Crystal record: MnCo4Ge6 (I-42m)

The starting structure is a calculated one from the Alexandria database (agm002346000).

How was it computed?
PBEsol: plane-wave DFT (our DFT code), gave the structure
HSE06: hybrid DFT (our DFT code), at the PBEsol geometry
PET-OMat-S: machine-learned potential, relaxed for itself

Computing times, on virtual CPUs of a shared AMD EPYC server
Method | k-points | One run
PBEsol (our DFT code) | 7×7×7 | 2.3 min on 1 CPU
r2SCAN (VASP) | 7×7×7 | not given
HSE06 (our DFT code) | 7×7×7 | 2 min on 16 CPUs
HISS (our DFT code) | 7×7×7 | 5 min on 16 CPUs
PET-OMat-S | n/a | under 1 s on 1 CPU
PBEsol+DMFT (w2dynamics) | 8×8×8 | not given
One run is the wall time to compute the 11-atom cell from scratch, at fixed geometry with those k-points, plus any analysis of its bands, orbitals and charges, which differs between methods. DMFT's k-points and times are for primitive cells, which can have fewer atoms, and one run covers its bands and all the iterations of its loop.

The formation energy's elemental references include antiferromagnetic fcc Mn. HSE06 tends to make a metal's bands too wide and its moments too large, so a GGA is often nearer to measurement. The density of states is a broadened average over interpolated bands, and can be 20% or more from the value at the Fermi level itself. Bulk MnCo4Ge6 was computed with parallel spins. At its relaxed geometry under PBEsol, the lower of two antiparallel starts ends within 15 meV per magnetic atom, so the true order is left open.

Where are the atoms?
The crystal is tetragonal (I-42m). Its primitive cell in extended XYZ format, in Å:
11
Lattice="-3.0208 3.0208 4.2705 3.0208 -3.0208 4.2705 3.0208 3.0208 -4.2705" pbc="T T T"
Mn 0 0 0
Co 1.1 1.1 3.628
Co 1.1 -1.1 4.913
Co 1.92 1.92 -0.642
Co -1.1 1.1 4.913
Ge 0 3.021 0
Ge 3.021 0 0
Ge 0.972 0.972 6.088
Ge 0.972 -0.972 2.453
Ge 2.048 2.048 1.818
Ge -0.972 0.972 2.453

What is known of its stability?
At 0 K, PBEsol finds no imaginary vibration at the zone centre.

What does the calculation predict?
Property | Method and value
Formation energy (eV/atom) | PBEsol gives −0.203, PET-OMat-S gives −0.141
Spin moment per atom (μB) | PBEsol gives 0.41, HSE06 gives 0.50
Volume per atom (Å³) | PBEsol gives 14.17, PET-OMat-S gives 14.65
Bulk modulus (GPa) | PBEsol gives 149, PET-OMat-S gives 144
Density of states within 0.4 eV of E_F (states/eV per atom) | PBEsol gives 0.43, HSE06 gives 0.22

It has no band gap in PBEsol. It has none in HSE06 or HISS either. Dynamical mean-field theory (PBEsol+DMFT in w2dynamics; U = 7.3 eV and J = 0.88 eV on Co d; U = 6 eV and J = 0.76 eV on Mn d) describes the paramagnet at 600 K. Such results depend on U and J. The paramagnet is a bad metal, in which d electrons of Mn scatter too strongly to form quasiparticles, so it has no mass enhancement. It has unscreened d moments of up to 3.9 μB.